Orthorhombic NaBiZr2O6 from first principles

NaBiZr2O6 was built from NaLaZr2O6 (Cm; itself made from BaTiO3 by substitution) by replacing La by Bi.

Method
Our DFT code relaxed the cell in PBE, with our DFT code's soft PAW datasets, plane waves to 420 eV, Gaussian smearing of 0.02 eV. That geometry also served for G0W0@PBEsol (VASP). A copy was also relaxed with the machine-learned potential MACE-MPA-0.

Computing times, on virtual CPUs of a shared Intel Xeon (Granite Rapids) server
Method | k-points | One run
PBE (our DFT code) | 6×6×3 | 50 s on 1 CPU
r2SCAN (VASP) | 6×6×3 | not given
PBE0 (our DFT code) | 3×3×2 | 69 s on 1 CPU
G0W0@PBEsol (VASP) | 3×3×1 | not given
MACE-MPA-0 | n/a | under 1 s on 1 CPU
One run is the wall time to compute the 10-atom cell from scratch, at fixed geometry with those k-points, plus any analysis of its bands, orbitals and charges, which differs between methods.

A machine-learned potential finds that this structure, once disturbed, distorts and gains at least 43 meV per atom. The G0W0@PBEsol k-mesh misses a band edge, which was reached by a step of 0.83 eV along the PBE bands. Spin-orbit coupling is left out of the properties listed below, though the crystal holds Bi.

Structure
The crystal is orthorhombic (Amm2). Its primitive cell in extended XYZ format, in Å:
10
Lattice="3.0328 -2.9082 0.0062 3.0328 2.9082 0.0062 -0.017 0 8.3122" pbc="T T T"
O 1.744 1.558 2.237
O 1.744 -1.558 2.237
O 3.328 0 4.139
O 1.736 1.558 6.034
O 1.736 -1.558 6.034
O 3.184 0 8.295
Na 5.597 0 8.3
Zr 3.015 0 2.005
Zr 3.006 0 6.272
Bi 5.488 0 4.143

Properties
Band gap (eV): PBE gives 3.27, G0W0@PBEsol gives 4.66
Formation energy (eV/atom): PBE gives −2.557, MACE-MPA-0 gives −2.683
Volume per atom (Å³): PBE gives 14.66, MACE-MPA-0 gives 15.00
Harmonic-mean electron mass (m_e): PBE gives 0.516
Harmonic-mean hole mass (m_e): PBE gives 1.89

In PBE the gap is indirect; the valence edge is mainly O p.

Stability
At 0 K, PBE finds it unstable, with imaginary vibration at the zone centre (down to 30i cm⁻¹).